Relaxed structures: BaCa2Au2

Films of BaCa2Au2 were cut with (010) or (110) faces. Each has the bulk's composition, and bare surfaces. Indices refer to the conventional cell of the ordered crystal (Cmc21). The in-plane lattice was held at the bulk's, and all atoms relaxed.

The (010) surface of BaCa2Au2 (Cmc21), 14.6 Å film, relaxed in r2SCAN:
20
Lattice="9.746 0 0 0 4.3959 0 0 0 26.1168" pbc="T T F"
Ca 3.428 2.198 6.296
Au 6.434 2.198 6.857
Ba 9.078 0 7.107
Au 2.513 0 8.002
Ca 5.44 0 8.612
Au 7.634 2.198 9.429
Ca 1.936 2.198 9.954
Ca 8.707 0 11.171
Ba 5.417 2.198 12.092
Au 2.24 0 12.176
Au 7.113 0 13.941
Ba 0.544 2.198 14.025
Ca 3.834 0 14.946
Ca 6.809 2.198 16.163
Au 2.761 2.198 16.687
Ca 0.568 0 17.505
Au 7.386 0 18.115
Ba 4.205 0 19.01
Au 1.561 2.198 19.26
Ca 8.301 2.198 19.821

The (010) surface of BaCa2Au2 (Cmc21), 14.6 Å film, relaxed in PBEsol:
20
Lattice="9.457 0 0 0 4.408 0 0 0 26.1168" pbc="T T F"
Ca 3.337 2.204 6.436
Au 6.25 2.204 7.028
Ba 8.776 0 7.176
Au 2.413 0 8.099
Ca 5.289 0 8.752
Au 7.546 2.204 9.517
Ca 1.757 2.204 9.98
Ca 8.463 0 11.262
Au 2.166 0 12.141
Ba 5.264 2.204 12.107
Au 6.894 0 13.976
Ba 0.536 2.204 14.01
Ca 3.734 0 14.855
Ca 6.485 2.204 16.137
Au 2.818 2.204 16.6
Ca 0.561 0 17.365
Au 7.141 0 18.018
Ba 4.047 0 18.941
Au 1.522 2.204 19.089
Ca 8.065 2.204 19.681

The (110) surface of BaCa2Au2 (Cmc21), 8.3 Å film, relaxed in r2SCAN:
20
Lattice="9.746 0 0 0 7.7243 0 0 0 20.5463" pbc="T T F"
Ba 0.078 6.172 6.7
Ca 5.844 5.022 6.789
Au 2.972 4.135 7.397
Ca 8.397 2.12 7.64
Au 1.545 1.369 8.075
Au 6.653 7.437 8.209
Ca 3.4 6.805 8.704
Au 7.969 4.685 9.003
Ba 4.97 2.485 9.711
Ca 1.251 3.91 9.723
Ba 0.097 0.035 10.835
Ca 6.124 6.334 10.824
Au 3.096 5.56 11.543
Ca 8.273 3.44 11.842
Au 1.78 2.808 12.337
Au 6.418 1.151 12.472
Ca 3.524 0.4 12.906
Au 7.845 6.11 13.149
Ba 4.951 4.073 13.847
Ca 0.971 5.222 13.757

The (110) surface of BaCa2Au2 (Cmc21), 8.3 Å film, relaxed in PBEsol:
20
Lattice="9.457 0 0 0 7.5787 0 0 0 20.5463" pbc="T T F"
Ba 0.097 6.044 6.704
Ca 5.632 4.846 6.75
Au 2.835 3.957 7.399
Ca 8.154 2.061 7.62
Au 1.565 1.388 8.042
Au 6.546 7.2 8.209
Ca 3.316 6.653 8.665
Au 7.694 4.596 9.004
Ca 1.166 3.848 9.713
Ba 4.798 2.452 9.756
Ba 0.07 0.021 10.791
Ca 5.895 6.204 10.834
Au 2.966 5.456 11.542
Ca 8.044 3.399 11.882
Au 1.818 2.852 12.337
Au 6.294 1.085 12.504
Ca 3.425 0.412 12.926
Au 7.564 6.095 13.147
Ba 4.825 4.007 13.843
Ca 0.903 5.205 13.796
